Computed properties of CuGaSiSe4 (I-4)

The starting structure is a calculated one, made by putting other elements into a structure from the Materials Project or the Crystallography Open Database and relaxing it with the learned potential PET-OMat.

r2SCAN: meta-GGA DFT (our DFT code), gave the structure
HSE06: hybrid DFT (VASP), at the r2SCAN geometry
PBEsol: plane-wave DFT (our DFT code), relaxed for itself

Computing times, on virtual CPUs of a shared AMD EPYC server
Method | k-points | One run
r2SCAN (our DFT code) | 7×7×7 | 2 min on 1 CPU
PBEsol (our DFT code) | 7×7×7 | 53 s on 1 CPU
r2SCAN+D3(BJ) (our DFT code) | 7×7×7 | 62 s on 1 CPU
TASK (GPAW) | 7×7×7 | not given
HSE06 (VASP) | 4×4×4 | not given
HISS (our DFT code) | 4×4×4 | 1.8 min on 2 CPUs
One run is the wall time to compute the 7-atom cell from scratch, at fixed geometry with those k-points, plus any analysis of its bands, orbitals and charges, which differs between methods.

The crystal is tetragonal (I-4). Its primitive cell in POSCAR format:
CuGaSiSe4
1.0
-2.8141 2.8141 5.1416
2.8141 -2.8141 5.1416
2.8141 2.8141 -5.1416
Si Cu Ga Se
1 1 1 4
Direct
0.25 0.75 0.5
0 0 0
0.5 0.5 0
0.889 0.387 0.007
0.613 0.62 0.502
0.38 0.8819 0.993
0.1181 0.111 0.498

Ga has 4 Se at 2.43 Å; Cu has 4 Se at 2.42 Å; Si has 4 Se at 2.29 Å.

Property | r2SCAN | HSE06 | PBEsol
Band gap (eV) | 1.88 | 2.64 | 1.42
Formation energy (eV/atom) | −0.546 | n/a | −0.439
Volume per atom (Å³) | 23.27 | n/a | 22.56
Mean static permittivity | 9.8 | n/a | 11.2
Bulk modulus (GPa) | n/a | n/a | 44
Harmonic-mean electron mass (m_e) | 0.220 | n/a | 0.176

In r2SCAN the gap is direct; the valence edge is mainly Se p and Cu d; the conduction edge is mainly Ga s, Se p and Se s. TASK in the program GPAW disagrees on the harmonic-mean electron mass, giving 0.346 m_e.

At 0 K, r2SCAN finds no imaginary vibration at the zone centre.